Relaxed structures from a DFT study of interstitial Cr in BP (F-43m)

They can include metastable forms and reference structures, such as a clean host or a free molecule. Learned potentials proposed many of the starting structures, and made any amorphous part.

A periodic cell (B27CrP27, charge +4, net moment 2 μB), relaxed in r2SCAN with forces of up to 0.23 eV/Å left:
55
Lattice="-6.8043 0 6.8043 0 6.8043 6.8043 -6.8043 6.8043 0" pbc="T T T"
B -2.248 2.247 0.01
B -4.556 4.553 0.009
B -6.804 6.802 0.017
B -2.25 0.013 2.248
B -0.015 2.251 2.246
B -6.789 4.549 2.246
B -4.554 6.788 2.248
B -2.268 4.534 2.266
P -3.402 3.4 3.403
P -5.663 5.659 3.41
P -7.945 7.946 3.41
B -2.275 2.274 4.533
B -4.529 4.527 4.533
B -6.804 6.803 4.5
B -4.561 0.015 4.567
B -6.79 2.242 4.566
B -9.012 4.589 4.554
B -0.014 4.559 4.566
B -2.243 6.786 4.567
B -4.597 9.016 4.554
P -5.664 3.404 5.668
P -7.91 5.698 5.709
P -3.405 5.659 5.67
P -10.203 7.946 5.671
P -5.698 7.907 5.709
P -7.944 10.201 5.668
B -4.557 2.25 6.795
B -6.8 4.515 6.799
B -2.247 4.551 6.795
B -9.092 6.808 6.8
B -4.516 6.797 6.8
B -6.809 9.09 6.799
P -10.206 10.205 7.832
P -7.942 3.41 7.944
P -10.2 5.663 7.946
P -5.695 5.694 7.92
P -12.477 7.935 7.94
P -7.913 7.911 7.92
P -3.409 7.941 7.946
P -5.666 10.195 7.944
P -7.935 12.475 7.941
B -4.571 4.565 9.007
B -9.038 9.04 9.007
B -6.804 6.802 9.091
B -4.536 9.071 9.071
P -7.943 5.663 10.211
P -10.205 7.824 10.218
P -5.666 7.942 10.211
P -12.587 10.205 10.217
Cr -10.206 10.205 10.238
P -7.826 10.204 10.217
P -10.207 12.586 10.218
P -7.928 7.925 12.49
P -12.484 12.484 12.49
P -10.206 10.204 12.599

A periodic cell (B27CrP27, charge +2, net moment 2 μB), relaxed in r2SCAN with forces of up to 0.14 eV/Å left:
55
Lattice="-6.8043 0 6.8043 0 6.8043 6.8043 -6.8043 6.8043 0" pbc="T T T"
B -2.265 2.265 0.027
B -4.561 4.557 0.027
B -6.815 6.813 0.023
B -2.264 0.02 2.268
B -4.545 2.28 2.29
B -0.024 2.261 2.268
B -2.281 4.543 2.29
B -6.801 4.562 2.268
B -4.562 6.802 2.268
P -3.413 3.411 3.414
P -5.678 5.678 3.417
P -7.952 7.95 3.417
B -6.816 6.813 4.54
B -4.563 0.02 4.576
B -6.803 2.262 4.578
B -2.282 2.28 4.553
B -4.544 4.543 4.553
B -9.02 4.604 4.587
B -0.023 4.56 4.578
B -2.263 6.803 4.576
B -4.611 9.02 4.588
P -5.677 3.413 5.682
P -7.921 5.707 5.719
P -3.414 5.675 5.68
P -5.711 7.919 5.719
P -10.216 7.952 5.68
P -7.953 10.214 5.681
B -4.567 2.258 6.805
B -6.808 4.531 6.828
B -2.259 4.565 6.805
B -9.099 6.819 6.827
B -4.533 6.807 6.827
B -6.822 9.095 6.829
P -10.217 10.217 7.83
P -5.695 5.695 7.948
P -12.489 7.945 7.946
P -7.937 7.931 7.948
P -7.945 12.487 7.947
P -7.952 3.415 7.954
P -10.214 5.675 7.954
P -3.417 7.952 7.954
P -5.679 10.212 7.954
B -4.566 4.558 9.02
B -9.062 9.071 9.02
B -6.815 6.814 9.112
P -7.952 5.675 10.219
P -10.238 7.851 10.245
P -5.678 7.952 10.22
P -12.582 10.197 10.243
Cr -10.216 10.215 10.213
P -7.849 10.233 10.242
P -10.198 12.581 10.243
P -7.945 7.944 12.494
P -12.489 12.487 12.494
P -10.218 10.214 12.566

A periodic cell (B27CrP27, charge +2, net moment 4 μB), relaxed in r2SCAN with forces of up to 0.17 eV/Å left:
55
Lattice="-6.8043 0 6.8043 0 6.8043 6.8043 -6.8043 6.8043 0" pbc="T T T"
B -2.263 2.263 0.041
B -4.563 4.559 0.041
B -6.815 6.813 0.029
B -2.265 0.025 2.27
B -4.548 2.279 2.292
B -0.022 2.26 2.27
B -2.278 4.544 2.291
B -6.804 4.562 2.27
B -4.561 6.798 2.27
P -3.413 3.411 3.412
P -5.678 5.676 3.418
P -7.952 7.951 3.418
B -6.815 6.813 4.54
B -4.566 0.022 4.573
B -6.808 2.259 4.575
B -2.281 2.281 4.55
B -4.545 4.541 4.55
B -9.03 4.603 4.624
B -0.018 4.564 4.575
B -2.259 6.8 4.573
B -4.6 9.024 4.624
P -5.68 3.413 5.675
P -7.92 5.705 5.71
P -3.416 5.675 5.674
P -5.71 7.921 5.71
P -10.214 7.952 5.674
P -7.95 10.213 5.675
B -4.562 2.263 6.8
B -6.811 4.534 6.82
B -2.264 4.559 6.8
B -9.098 6.814 6.819
B -4.532 6.813 6.819
B -6.82 9.093 6.82
P -10.217 10.216 7.845
P -5.701 5.702 7.929
P -12.482 7.947 7.947
P -7.929 7.925 7.929
P -7.952 12.484 7.947
P -7.947 3.418 7.956
P -10.211 5.677 7.956
P -3.419 7.95 7.956
P -5.683 10.209 7.956
B -4.586 4.591 9.018
B -9.044 9.036 9.018
B -6.815 6.813 9.096
P -7.948 5.676 10.216
P -10.218 7.848 10.226
P -5.682 7.95 10.216
P -12.579 10.212 10.228
P -7.855 10.219 10.228
P -10.216 12.583 10.226
Cr -10.217 10.215 10.251
P -7.948 7.942 12.5
P -12.487 12.489 12.5
P -10.217 10.215 12.602

A periodic cell (B27CrP27), relaxed in r2SCAN with forces of up to 0.11 eV/Å left:
55
Lattice="-6.8043 0 6.8043 0 6.8043 6.8043 -6.8043 6.8043 0" pbc="T T T"
B -2.256 2.255 0.015
B -4.547 4.545 0.014
B -6.804 6.802 0.002
B -4.534 2.268 2.277
B -2.269 4.532 2.276
B -6.797 4.551 2.261
B -9.054 6.812 2.26
B -4.555 6.793 2.26
B -6.81 9.054 2.262
P -3.402 3.4 3.404
P -5.674 5.671 3.4
P -7.935 7.934 3.4
B -6.799 2.259 4.55
B -4.537 4.534 4.542
B -6.805 6.802 4.54
B -9.072 9.07 4.542
B -9.027 4.577 4.589
B -11.346 6.81 4.551
B -2.26 6.795 4.551
B -4.578 9.024 4.591
B -6.81 11.345 4.551
P -5.672 3.399 5.669
P -7.921 5.683 5.688
P -3.402 5.67 5.668
P -10.206 7.936 5.669
P -5.688 7.923 5.687
P -7.938 10.206 5.67
B -4.549 2.254 6.8
B -6.802 4.525 6.815
B -2.256 4.549 6.799
B -9.081 6.805 6.815
B -4.529 6.8 6.814
B -6.808 9.08 6.816
P -7.936 3.396 7.938
P -10.21 5.669 7.938
P -5.674 5.67 7.934
P -12.477 7.934 7.929
P -7.935 7.934 7.935
P -3.399 7.936 7.937
P -10.205 10.204 7.852
P -5.671 10.208 7.938
P -7.935 12.475 7.93
B -4.565 4.568 9.04
B -9.048 9.04 9.033
B -6.804 6.802 9.09
P -7.938 5.668 10.208
P -10.224 7.858 10.204
P -5.67 7.936 10.208
P -12.549 10.192 10.201
Cr -10.206 10.204 10.189
P -7.863 10.221 10.202
P -10.192 12.551 10.201
P -7.939 7.937 12.47
P -12.472 12.471 12.47
P -10.206 10.202 12.556

A periodic cell (B27CrP27, net moment 2 μB), relaxed in r2SCAN with forces of up to 0.19 eV/Å left:
55
Lattice="-6.8043 0 6.8043 0 6.8043 6.8043 -6.8043 6.8043 0" pbc="T T T"
B -2.264 2.267 0.003
B -6.804 6.803 0
B -2.251 0.01 2.26
B -4.535 2.267 2.272
B -0.009 2.251 2.26
B -6.795 4.549 2.26
B -2.269 4.533 2.272
B -4.553 6.79 2.26
P -3.402 3.4 3.399
P -5.675 5.672 3.401
P -7.933 7.933 3.401
B -4.544 0.006 4.546
B -4.536 4.534 4.54
B -6.804 6.802 4.547
B -2.261 6.794 4.546
B -9.072 9.071 4.54
B -6.796 2.259 4.551
B -0.008 4.542 4.55
B -8.992 4.613 4.593
B -4.615 8.993 4.593
P -5.67 3.401 5.669
P -7.917 5.69 5.705
P -3.401 5.668 5.667
P -10.208 7.937 5.667
P -5.691 7.916 5.704
P -7.938 10.204 5.669
B -4.549 2.255 6.793
B -6.797 4.529 6.82
B -2.255 4.546 6.793
B -9.082 6.811 6.82
B -4.527 6.795 6.82
B -6.812 9.076 6.82
B -4.539 11.337 6.807
P -10.206 10.205 7.836
P -7.939 3.399 7.934
P -10.208 5.666 7.933
P -5.67 5.669 7.94
P -12.476 7.934 7.929
P -7.939 7.936 7.94
P -3.4 7.939 7.933
P -5.67 10.206 7.934
P -7.936 12.475 7.928
B -4.554 4.555 9.032
B -9.055 9.05 9.03
B -6.804 6.802 9.08
P -7.938 5.667 10.204
P -10.238 7.856 10.219
P -5.67 7.938 10.204
P -12.555 10.173 10.228
Cr -10.206 10.204 10.205
P -7.857 10.236 10.229
P -10.175 12.553 10.219
P -7.942 7.939 12.468
P -10.206 10.204 12.512
P -12.471 12.47 12.468

A periodic cell (B27CrP27, net moment 4 μB), relaxed in r2SCAN:
55
Lattice="-6.8043 0 6.8043 0 6.8043 6.8043 -6.8043 6.8043 0" pbc="T T T"
B -2.263 2.267 0.011
B -4.541 4.533 0.011
B -6.804 6.802 0.008
B -2.262 0.008 2.264
B -4.535 2.267 2.275
B -0.012 2.263 2.264
B -6.792 4.538 2.264
B -2.268 4.534 2.275
B -4.542 6.793 2.264
P -3.402 3.4 3.4
P -5.671 5.669 3.4
P -7.938 7.936 3.4
B -4.535 4.534 4.541
B -6.804 6.803 4.536
B -9.073 9.071 4.541
B -6.794 2.263 4.556
B -8.995 4.609 4.601
B -11.347 6.81 4.554
B -2.261 6.795 4.554
B -4.614 8.996 4.601
B -6.814 11.342 4.556
P -5.67 3.403 5.67
P -7.917 5.692 5.688
P -3.402 5.668 5.668
P -10.206 7.937 5.668
P -5.692 7.913 5.688
P -7.938 10.201 5.67
B -4.548 2.258 6.794
B -6.801 4.537 6.815
B -2.256 4.543 6.794
B -9.074 6.805 6.814
B -4.535 6.799 6.814
B -6.808 9.068 6.815
P -10.206 10.205 7.84
P -7.938 3.405 7.933
P -10.204 5.665 7.933
P -5.678 5.681 7.929
P -12.476 7.938 7.936
P -7.93 7.925 7.928
P -3.405 7.939 7.933
P -5.67 10.2 7.933
P -7.937 12.47 7.936
B -4.573 4.564 9.007
B -9.036 9.041 9.007
B -6.804 6.803 9.081
P -7.938 5.667 10.206
P -10.215 7.862 10.215
P -5.671 7.937 10.206
P -12.551 10.197 10.216
Cr -10.206 10.204 10.228
P -7.862 10.213 10.216
P -10.197 12.547 10.215
P -7.939 7.941 12.473
P -10.206 10.204 12.525
P -12.473 12.469 12.473

A periodic cell (B27CrP27, charge -2, net moment 2 μB), relaxed in r2SCAN with forces of up to 0.12 eV/Å left:
55
Lattice="-6.8043 0 6.8043 0 6.8043 6.8043 -6.8043 6.8043 0" pbc="T T T"
B -2.267 2.267 0.01
B -4.535 4.534 0.01
B -6.804 6.802 0.008
B -4.536 2.265 2.274
B -6.803 4.537 2.272
B -2.267 4.536 2.274
B -9.068 6.807 2.271
B -4.541 6.798 2.272
B -6.805 9.067 2.272
P -3.401 3.4 3.401
P -5.676 5.673 3.399
P -7.933 7.932 3.399
B -6.805 2.268 4.546
B -4.537 4.536 4.544
B -11.339 6.805 4.546
B -6.805 6.802 4.545
B -2.268 6.8 4.547
B -9.071 9.068 4.545
B -6.804 11.338 4.547
B -9.022 4.59 4.622
B -4.582 9.016 4.625
P -5.674 3.399 5.673
P -7.93 5.675 5.671
P -3.402 5.672 5.673
P -10.207 7.932 5.672
P -5.679 7.93 5.669
P -7.935 10.205 5.673
B -6.805 4.54 6.813
B -9.065 6.802 6.811
B -4.544 6.804 6.81
B -11.343 9.068 6.806
B -6.803 9.066 6.812
B -9.071 11.34 6.807
P -7.933 3.4 7.931
P -10.206 5.673 7.929
P -5.671 5.667 7.928
P -12.471 7.939 7.936
P -7.936 7.939 7.928
P -3.401 7.933 7.929
P -10.207 10.203 7.881
P -5.674 10.205 7.93
P -7.942 12.469 7.935
B -4.585 4.59 9.036
B -9.03 9.011 9.034
B -6.804 6.803 9.07
P -7.934 5.671 10.209
P -10.211 7.882 10.194
P -5.674 7.934 10.208
P -12.524 10.202 10.195
Cr -10.207 10.205 10.198
P -7.89 10.21 10.197
P -10.2 12.526 10.196
P -7.944 7.942 12.469
P -10.207 10.204 12.528
P -12.468 12.467 12.47

A periodic cell (B27CrP27, charge -1, net moment 1 μB), relaxed in r2SCAN with forces of up to 0.13 eV/Å left:
55
Lattice="-6.8043 0 6.8043 0 6.8043 6.8043 -6.8043 6.8043 0" pbc="T T T"
B -2.265 2.264 0.012
B -4.538 4.536 0.011
B -6.804 6.803 0.004
B -2.258 0.006 2.263
B -4.537 2.265 2.273
B -6.799 4.545 2.263
B -2.268 4.535 2.274
B -4.546 6.794 2.263
B -6.809 9.061 2.263
P -3.402 3.4 3.4
P -5.675 5.673 3.397
P -7.934 7.932 3.397
B -4.537 4.535 4.542
B -11.345 6.808 4.55
B -6.804 6.802 4.543
B -2.264 6.797 4.549
B -9.071 9.07 4.542
B -6.8 2.26 4.551
B -9.023 4.582 4.614
B -4.584 9.022 4.614
B -6.808 11.344 4.551
P -5.671 3.399 5.671
P -7.926 5.681 5.678
P -3.401 5.668 5.67
P -10.207 7.937 5.67
P -5.684 7.925 5.678
P -7.937 10.206 5.671
B -4.542 2.261 6.801
B -6.802 4.533 6.811
B -2.263 4.54 6.801
B -9.075 6.806 6.812
B -4.534 6.8 6.811
B -6.806 9.072 6.811
P -7.936 3.4 7.931
P -10.207 5.67 7.931
P -5.671 5.668 7.932
P -12.473 7.937 7.931
P -7.937 7.938 7.933
P -3.401 7.934 7.931
P -10.206 10.205 7.871
P -5.672 10.205 7.931
P -7.939 12.472 7.93
B -4.571 4.579 9.043
B -9.039 9.028 9.04
B -6.804 6.802 9.075
P -7.935 5.671 10.207
P -10.216 7.867 10.202
P -5.673 7.934 10.207
P -12.543 10.193 10.207
Cr -10.206 10.205 10.197
P -7.869 10.217 10.208
P -10.197 12.542 10.201
P -7.944 7.94 12.472
P -10.206 10.204 12.536
P -12.469 12.468 12.472

A periodic cell (B27CrP27, charge -1, net moment 3 μB), relaxed in r2SCAN with forces of up to 0.19 eV/Å left:
55
Lattice="-6.8043 0 6.8043 0 6.8043 6.8043 -6.8043 6.8043 0" pbc="T T T"
B -6.804 6.802 0.001
B -4.535 2.266 2.273
B -6.794 4.544 2.269
B -2.269 4.534 2.273
B -9.059 6.811 2.269
B -4.549 6.794 2.269
B -6.814 9.061 2.269
P -3.402 3.4 3.401
P -5.676 5.675 3.403
P -7.932 7.93 3.403
B -4.539 0.004 4.543
B -6.797 2.266 4.546
B -4.537 4.536 4.543
B -2.265 6.797 4.543
B -9.072 9.068 4.543
B -6.812 11.339 4.546
B -8.987 4.618 4.598
B -6.804 6.803 4.552
B -4.622 8.986 4.598
P -5.672 3.402 5.672
P -7.923 5.683 5.695
P -3.401 5.671 5.67
P -10.207 7.934 5.671
P -5.686 7.922 5.695
P -7.936 10.202 5.672
B -9.071 2.27 6.804
B -4.546 2.258 6.801
B -6.8 4.537 6.822
B -2.257 4.542 6.801
B -9.072 6.806 6.819
B -4.537 6.798 6.819
B -6.809 9.068 6.822
B -4.537 11.334 6.804
P -10.206 10.205 7.85
P -7.938 3.399 7.933
P -10.209 5.667 7.932
P -5.668 5.669 7.936
P -12.477 7.936 7.934
P -7.941 7.936 7.936
P -3.4 7.937 7.931
P -5.67 10.205 7.933
P -7.936 12.473 7.934
B -4.575 4.564 9.029
B -9.034 9.041 9.029
B -6.804 6.802 9.075
P -7.937 5.668 10.205
P -10.232 7.871 10.214
P -5.671 7.937 10.205
P -12.542 10.183 10.213
Cr -10.206 10.205 10.209
P -7.871 10.226 10.212
P -10.18 12.538 10.214
P -7.942 7.942 12.463
P -10.206 10.204 12.5
P -12.471 12.467 12.463

A periodic cell (B27CrP27, charge +1, net moment 1 μB), relaxed in r2SCAN with forces of up to 0.11 eV/Å left:
55
Lattice="-6.8043 0 6.8043 0 6.8043 6.8043 -6.8043 6.8043 0" pbc="T T T"
B -0.011 0.009 0.015
B -2.267 2.268 0.019
B -4.559 4.555 0.018
B -2.256 0.022 2.269
B -4.545 2.279 2.289
B -0.024 2.255 2.27
B -2.281 4.543 2.289
B -6.801 4.568 2.27
B -4.57 6.801 2.27
P -3.413 3.411 3.416
P -5.683 5.683 3.419
P -7.947 7.944 3.419
B -4.558 0.018 4.563
B -6.806 2.268 4.566
B -2.281 2.278 4.556
B -4.545 4.544 4.556
B -9.01 4.617 4.587
B -0.02 4.555 4.565
B -6.816 6.813 4.557
B -2.268 6.805 4.564
B -4.62 9.009 4.589
P -5.682 3.412 5.682
P -7.924 5.701 5.732
P -3.413 5.681 5.68
P -10.218 7.946 5.68
P -5.707 7.925 5.732
P -7.948 10.214 5.681
B -4.566 2.259 6.804
B -6.805 4.533 6.838
B -2.26 4.564 6.804
B -9.097 6.822 6.836
B -4.534 6.804 6.836
B -6.825 9.094 6.838
P -10.217 10.216 7.832
P -12.49 7.944 7.942
P -7.944 12.487 7.941
P -7.952 3.409 7.953
P -10.22 5.676 7.953
P -5.683 5.684 7.959
P -7.948 7.942 7.958
P -3.411 7.951 7.953
P -5.679 10.218 7.953
B -4.562 4.554 9.04
B -9.066 9.075 9.04
B -6.815 6.813 9.108
P -7.951 5.676 10.221
P -10.26 7.859 10.242
P -5.679 7.95 10.221
P -12.574 10.177 10.238
Cr -10.217 10.215 10.195
P -7.859 10.252 10.237
P -10.175 12.573 10.241
P -7.947 7.946 12.482
P -10.218 10.214 12.549
P -12.487 12.485 12.482

A periodic cell (B27CrP27, charge +1, net moment 3 μB), relaxed in r2SCAN with forces of up to 0.13 eV/Å left:
55
Lattice="-6.8043 0 6.8043 0 6.8043 6.8043 -6.8043 6.8043 0" pbc="T T T"
B -2.27 2.274 0.03
B -4.556 4.548 0.03
B -6.815 6.813 0.022
B -2.269 0.022 2.271
B -4.547 2.278 2.29
B -0.019 2.266 2.271
B -2.279 4.544 2.29
B -6.806 4.557 2.271
B -4.557 6.801 2.271
P -3.413 3.411 3.413
P -5.681 5.679 3.414
P -7.949 7.949 3.414
B -6.816 6.813 4.546
B -4.558 0.018 4.57
B -6.807 2.266 4.577
B -2.28 2.279 4.552
B -4.546 4.543 4.552
B -9.015 4.613 4.612
B -2.267 6.804 4.571
B -4.614 9.013 4.612
B -6.823 11.361 4.577
P -5.68 3.413 5.681
P -7.923 5.707 5.711
P -3.414 5.676 5.678
P -5.708 7.92 5.711
P -10.217 7.951 5.678
P -7.95 10.213 5.681
B -4.562 2.264 6.801
B -6.808 4.541 6.827
B -2.264 4.559 6.801
B -9.096 6.818 6.827
B -4.535 6.809 6.827
B -6.822 9.086 6.828
P -10.217 10.216 7.838
P -5.691 5.693 7.946
P -12.485 7.946 7.946
P -7.94 7.934 7.946
P -7.95 12.485 7.945
P -7.947 3.417 7.952
P -10.214 5.674 7.951
P -3.416 7.952 7.951
P -5.683 10.21 7.951
B -4.564 4.567 9.018
B -9.066 9.061 9.019
B -6.815 6.813 9.101
P -7.948 5.676 10.219
P -10.232 7.861 10.234
P -5.682 7.95 10.219
P -12.572 10.198 10.247
Cr -10.217 10.215 10.236
P -7.861 10.234 10.247
P -10.203 12.569 10.233
P -7.951 7.947 12.494
P -12.483 12.484 12.494
P -10.218 10.215 12.556

A periodic cell (B27CrP27, charge +1, net moment 5 μB), relaxed in r2SCAN with forces of up to 0.13 eV/Å left:
55
Lattice="-6.8043 0 6.8043 0 6.8043 6.8043 -6.8043 6.8043 0" pbc="T T T"
B -2.267 2.266 0.034
B -4.559 4.556 0.034
B -6.815 6.813 0.029
B -2.268 0.026 2.277
B -4.547 2.278 2.29
B -0.026 2.268 2.277
B -2.279 4.544 2.29
B -6.8 4.555 2.277
B -4.557 6.797 2.278
P -3.413 3.411 3.414
P -5.679 5.677 3.418
P -7.951 7.95 3.418
B -6.815 6.813 4.546
B -4.561 0.023 4.571
B -6.802 2.264 4.572
B -2.281 2.28 4.555
B -4.545 4.542 4.555
B -9.018 4.611 4.622
B -0.024 4.558 4.572
B -2.265 6.799 4.572
B -4.612 9.016 4.622
P -5.679 3.414 5.68
P -7.926 5.702 5.702
P -3.416 5.676 5.68
P -5.704 7.925 5.702
P -10.215 7.95 5.68
P -7.951 10.213 5.68
B -4.558 2.267 6.81
B -6.814 4.542 6.822
B -2.268 4.555 6.81
B -9.088 6.814 6.822
B -4.543 6.813 6.822
B -6.816 9.085 6.822
P -7.95 3.416 7.95
P -10.213 5.677 7.95
P -5.702 5.701 7.926
P -7.928 7.926 7.926
P -10.217 10.216 7.866
P -5.68 10.211 7.95
P -12.484 7.949 7.953
P -3.418 7.95 7.95
P -7.951 12.482 7.953
B -4.606 4.606 9.03
B -9.024 9.021 9.03
B -6.815 6.813 9.094
P -7.95 5.678 10.218
P -10.213 7.856 10.217
P -5.68 7.949 10.217
P -12.574 10.219 10.217
Cr -10.217 10.215 10.247
P -7.86 10.212 10.217
P -10.221 12.575 10.217
P -7.947 7.945 12.492
P -12.487 12.486 12.492
P -10.217 10.215 12.582

A periodic cell (B27CrP27, charge +3, net moment 3 μB), relaxed in r2SCAN with forces of up to 0.20 eV/Å left:
55
Lattice="-6.8043 0 6.8043 0 6.8043 6.8043 -6.8043 6.8043 0" pbc="T T T"
B -2.246 2.244 0.022
B -4.558 4.556 0.022
B -6.804 6.802 0.022
B -2.251 0.013 2.256
B -0.015 2.249 2.254
B -4.534 2.268 2.276
B -2.27 4.532 2.276
B -6.789 4.552 2.254
B -4.553 6.788 2.256
P -3.402 3.4 3.399
P -5.663 5.661 3.407
P -7.945 7.944 3.407
B -2.274 2.272 4.538
B -4.53 4.528 4.538
B -6.804 6.803 4.514
B -4.561 0.014 4.566
B -6.791 2.242 4.566
B -9.021 4.582 4.576
B -0.014 4.559 4.566
B -2.243 6.787 4.566
B -4.588 9.022 4.575
P -5.665 3.403 5.663
P -7.909 5.696 5.694
P -3.405 5.662 5.664
P -10.204 7.943 5.665
P -5.699 7.91 5.694
P -7.943 10.202 5.663
B -4.555 2.249 6.796
B -6.803 4.515 6.802
B -2.248 4.552 6.796
B -9.091 6.803 6.802
B -4.518 6.801 6.801
B -6.805 9.09 6.802
P -10.206 10.205 7.835
P -7.94 3.408 7.942
P -10.199 5.666 7.943
P -5.695 5.694 7.91
P -12.475 7.936 7.939
P -7.913 7.911 7.91
P -3.409 7.938 7.943
P -5.668 10.197 7.942
P -7.938 12.473 7.939
B -4.584 4.58 9.011
B -9.024 9.025 9.011
B -6.804 6.802 9.091
P -7.941 5.664 10.202
P -10.198 7.83 10.21
P -5.667 7.94 10.202
P -12.58 10.213 10.208
Cr -10.207 10.205 10.223
P -7.832 10.197 10.208
P -10.214 12.58 10.211
P -7.929 7.926 12.488
P -12.484 12.483 12.488
P -10.206 10.204 12.595

A periodic cell (B64CrP64, charge +2, net moment 2 μB), relaxed in r2SCAN:
129
Lattice="-9.0723 0 9.0723 0 9.0723 9.0723 -9.0723 9.0723 0" pbc="T T T"
B -0.008 0.01 0.006
B -2.263 2.266 0.005
B -4.521 4.52 0.013
B -6.825 6.822 0.018
B -2.261 0.012 2.26
B -4.532 2.272 2.267
B -0.007 2.264 2.261
B -6.802 4.538 2.27
B -2.272 4.532 2.267
B -9.072 6.813 2.268
B -4.54 6.802 2.27
B -6.81 9.074 2.268
P -3.405 3.405 3.404
P -5.671 5.669 3.406
P -7.935 7.937 3.403
P -10.206 10.21 3.404
B -4.512 0.027 4.51
B -6.803 2.272 4.537
B -2.27 2.271 4.531
B -9.069 4.538 4.537
B -4.537 4.537 4.538
B -0.028 4.514 4.512
B -11.323 6.822 4.513
B -6.804 6.804 4.536
B -2.271 6.801 4.54
B -9.072 9.073 4.529
B -4.538 9.069 4.538
B -6.822 11.325 4.516
P -5.669 3.404 5.671
P -7.935 5.67 5.67
P -3.405 5.668 5.672
P -10.197 7.943 5.668
P -5.67 7.934 5.67
P -12.466 10.217 5.669
P -7.943 10.197 5.67
P -10.217 12.465 5.671
B -6.828 0.026 6.83
B -9.073 2.272 6.808
B -4.536 2.27 6.803
B -11.329 4.52 6.821
B -6.803 4.537 6.803
B -2.27 4.535 6.803
B -9.07 6.803 6.8
B -4.537 6.804 6.803
B -0.026 6.827 6.831
B -13.565 6.891 6.846
B -11.331 9.079 6.794
B -6.803 9.07 6.801
B -2.272 9.075 6.809
B -9.081 11.329 6.797
B -4.52 11.329 6.821
B -6.89 13.564 6.848
P -7.936 3.405 7.936
P -10.197 5.672 7.941
P -5.669 5.669 7.934
P -7.934 7.933 7.935
P -3.405 7.937 7.936
P -14.742 10.22 7.946
P -10.205 10.201 7.946
P -5.672 10.197 7.941
P -12.475 12.475 7.939
P -10.221 14.741 7.948
P -12.437 7.965 7.974
P -7.966 12.436 7.974
B -6.808 2.27 9.071
B -9.074 4.532 9.068
B -4.537 4.538 9.069
B -11.328 6.794 9.084
B -6.801 6.801 9.069
B -2.269 6.811 9.072
B -13.618 9.078 9.08
B -9.067 9.064 9.07
B -4.531 9.075 9.069
B -11.342 11.34 9.071
B -6.796 11.326 9.085
B -9.079 13.616 9.079
P -10.207 3.406 10.206
P -12.471 5.672 10.215
P -7.945 5.67 10.194
P -14.743 7.943 10.217
P -10.2 7.939 10.212
P -5.668 7.945 10.193
P -17.01 10.209 10.206
P -12.468 10.202 10.207
P -7.942 10.198 10.211
P -3.404 10.21 10.204
P -14.741 12.466 10.195
P -10.203 12.467 10.206
P -5.673 12.469 10.214
P -12.464 14.741 10.193
P -7.946 14.74 10.218
P -10.208 17.012 10.206
B -6.829 4.511 11.311
B -9.072 6.794 11.34
B -4.508 6.83 11.311
B -11.342 9.065 11.344
B -6.793 9.074 11.337
B -13.615 11.331 11.332
B -9.069 11.338 11.343
B -11.331 13.615 11.332
P -14.718 14.721 12.346
P -12.439 12.439 12.448
P -10.219 5.671 12.466
P -12.477 7.933 12.477
P -7.951 7.954 12.465
P -14.74 10.196 12.469
P -10.202 10.198 12.471
P -5.671 10.219 12.467
P -17.021 12.467 12.465
P -7.937 12.476 12.474
P -10.194 14.739 12.466
P -12.463 17.023 12.462
B -13.566 13.57 13.52
B -6.83 6.834 13.572
B -9.076 9.075 13.622
B -11.328 11.327 13.617
P -10.219 7.943 14.745
P -12.472 10.198 14.74
P -7.944 10.218 14.743
P -14.744 12.392 14.744
P -10.199 12.471 14.74
Cr -14.746 14.748 14.737
P -12.389 14.744 14.741
P -17.133 14.715 14.77
P -14.716 17.133 14.768
P -10.208 10.21 17.008
P -12.468 12.468 17.018
P -17.022 17.021 17.021
P -14.745 14.743 17.095
